Relaxed structures: CdHg2Zn3Te6

In CdHg2Zn3Te6, every Te atom was replaced by S or Se. Each began in the structure of CdHg2Zn3Te6, and the atoms and the lattice relaxed within its symmetry.

CdHg2Zn3Te6 (P3m1), relaxed in r2SCAN (our DFT code):
{"group": "P3m1", "cell": {"a": 4.474, "c": 22.091}, "sites": [["Cd", "1a", 0, 0, 0.8245], ["Hg", "1b", "1/3", "2/3", 0.0019], ["Hg", "1c", "2/3", "1/3", 0.1788], ["Te", "1a", 0, 0, 0.4629], ["Te", "1a", 0, 0, 0.952], ["Te", "1b", "1/3", "2/3", 0.1289], ["Te", "1b", "1/3", "2/3", 0.6197], ["Te", "1c", "2/3", "1/3", 0.3065], ["Te", "1c", "2/3", "1/3", 0.7759], ["Zn", "1a", 0, 0, 0.3428], ["Zn", "1b", "1/3", "2/3", 0.4998], ["Zn", "1c", "2/3", "1/3", 0.6562]]}

CdHg2Zn3Te6 (P3m1), relaxed in PBEsol (our DFT code):
{"group": "P3m1", "cell": {"a": 4.437, "c": 21.877}, "sites": [["Cd", "1a", 0, 0, 0.8246], ["Hg", "1b", "1/3", "2/3", 0.0017], ["Hg", "1c", "2/3", "1/3", 0.1786], ["Te", "1a", 0, 0, 0.463], ["Te", "1a", 0, 0, 0.9521], ["Te", "1b", "1/3", "2/3", 0.1289], ["Te", "1b", "1/3", "2/3", 0.6199], ["Te", "1c", "2/3", "1/3", 0.3064], ["Te", "1c", "2/3", "1/3", 0.7762], ["Zn", "1a", 0, 0, 0.3426], ["Zn", "1b", "1/3", "2/3", 0.4997], ["Zn", "1c", "2/3", "1/3", 0.6562]]}

CdHg2Zn3Te6 (P3m1), relaxed in PBEsol+U (VASP):
{"group": "P3m1", "cell": {"a": 4.434, "c": 21.85}, "sites": [["Cd", "1a", 0, 0, 0.8241], ["Hg", "1b", "1/3", "2/3", 0.0018], ["Hg", "1c", "2/3", "1/3", 0.1792], ["Te", "1a", 0, 0, 0.4633], ["Te", "1a", 0, 0, 0.9518], ["Te", "1b", "1/3", "2/3", 0.1292], ["Te", "1b", "1/3", "2/3", 0.6197], ["Te", "1c", "2/3", "1/3", 0.3073], ["Te", "1c", "2/3", "1/3", 0.7753], ["Zn", "1a", 0, 0, 0.343], ["Zn", "1b", "1/3", "2/3", 0.4997], ["Zn", "1c", "2/3", "1/3", 0.6556]]}

CdHg2Zn3Te6 (P3m1), relaxed in vdW-DF-cx (SIESTA):
{"group": "P3m1", "cell": {"a": 4.489, "c": 22.125}, "sites": [["Cd", "1a", 0, 0, 0.8255], ["Hg", "1b", "1/3", "2/3", 0.0012], ["Hg", "1c", "2/3", "1/3", 0.1774], ["Te", "1a", 0, 0, 0.4629], ["Te", "1a", 0, 0, 0.9526], ["Te", "1b", "1/3", "2/3", 0.1284], ["Te", "1b", "1/3", "2/3", 0.6204], ["Te", "1c", "2/3", "1/3", 0.305], ["Te", "1c", "2/3", "1/3", 0.7775], ["Zn", "1a", 0, 0, 0.3422], ["Zn", "1b", "1/3", "2/3", 0.4997], ["Zn", "1c", "2/3", "1/3", 0.6571]]}

CdHg2Zn3S6 (P3m1), relaxed in PBEsol (our DFT code):
{"group": "P3m1", "cell": {"a": 3.942, "c": 19.658}, "sites": [["Cd", "1a", 0, 0, 0.8214], ["Hg", "1b", "1/3", "2/3", 0.0025], ["Hg", "1c", "2/3", "1/3", 0.1836], ["S", "1a", 0, 0, 0.4645], ["S", "1a", 0, 0, 0.9483], ["S", "1b", "1/3", "2/3", 0.1291], ["S", "1b", "1/3", "2/3", 0.6181], ["S", "1c", "2/3", "1/3", 0.3112], ["S", "1c", "2/3", "1/3", 0.7709], ["Zn", "1a", 0, 0, 0.3465], ["Zn", "1b", "1/3", "2/3", 0.5003], ["Zn", "1c", "2/3", "1/3", 0.6536]]}

CdHg2Zn3S6 (P3m1), relaxed in PBEsol+U (VASP):
{"group": "P3m1", "cell": {"a": 3.929, "c": 19.63}, "sites": [["Cd", "1a", 0, 0, 0.8203], ["Hg", "1b", "1/3", "2/3", 0.0029], ["Hg", "1c", "2/3", "1/3", 0.1854], ["S", "1a", 0, 0, 0.4649], ["S", "1a", 0, 0, 0.9474], ["S", "1b", "1/3", "2/3", 0.1297], ["S", "1b", "1/3", "2/3", 0.6172], ["S", "1c", "2/3", "1/3", 0.3132], ["S", "1c", "2/3", "1/3", 0.7686], ["Zn", "1a", 0, 0, 0.3478], ["Zn", "1b", "1/3", "2/3", 0.5003], ["Zn", "1c", "2/3", "1/3", 0.6523]]}

CdHg2Zn3S6 (P3m1), relaxed in TM (VASP):
{"group": "P3m1", "cell": {"a": 3.944, "c": 19.895}, "sites": [["Cd", "1a", 0, 0, 0.8207], ["Hg", "1b", "1/3", "2/3", 0.0038], ["Hg", "1c", "2/3", "1/3", 0.1865], ["S", "1a", 0, 0, 0.4647], ["S", "1a", 0, 0, 0.9469], ["S", "1b", "1/3", "2/3", 0.1295], ["S", "1b", "1/3", "2/3", 0.6167], ["S", "1c", "2/3", "1/3", 0.313], ["S", "1c", "2/3", "1/3", 0.7682], ["Zn", "1a", 0, 0, 0.3479], ["Zn", "1b", "1/3", "2/3", 0.5002], ["Zn", "1c", "2/3", "1/3", 0.6518]]}

CdHg2Zn3S6 (P3m1), relaxed in vdW-DF-cx (SIESTA):
{"group": "P3m1", "cell": {"a": 3.978, "c": 19.891}, "sites": [["Cd", "1a", 0, 0, 0.8213], ["Hg", "1b", "1/3", "2/3", 0.0019], ["Hg", "1c", "2/3", "1/3", 0.1837], ["S", "1a", 0, 0, 0.4647], ["S", "1a", 0, 0, 0.9478], ["S", "1b", "1/3", "2/3", 0.1288], ["S", "1b", "1/3", "2/3", 0.6184], ["S", "1c", "2/3", "1/3", 0.311], ["S", "1c", "2/3", "1/3", 0.7713], ["Zn", "1a", 0, 0, 0.3467], ["Zn", "1b", "1/3", "2/3", 0.5005], ["Zn", "1c", "2/3", "1/3", 0.6539]]}

CdHg2Zn3Se6 (P3m1), relaxed in PBEsol (our DFT code):
{"group": "P3m1", "cell": {"a": 4.136, "c": 20.548}, "sites": [["Cd", "1a", 0, 0, 0.8222], ["Hg", "1b", "1/3", "2/3", 0.002], ["Hg", "1c", "2/3", "1/3", 0.182], ["Se", "1a", 0, 0, 0.4642], ["Se", "1a", 0, 0, 0.9495], ["Se", "1b", "1/3", "2/3", 0.129], ["Se", "1b", "1/3", "2/3", 0.6188], ["Se", "1c", "2/3", "1/3", 0.3097], ["Se", "1c", "2/3", "1/3", 0.7727], ["Zn", "1a", 0, 0, 0.3453], ["Zn", "1b", "1/3", "2/3", 0.5001], ["Zn", "1c", "2/3", "1/3", 0.6544]]}
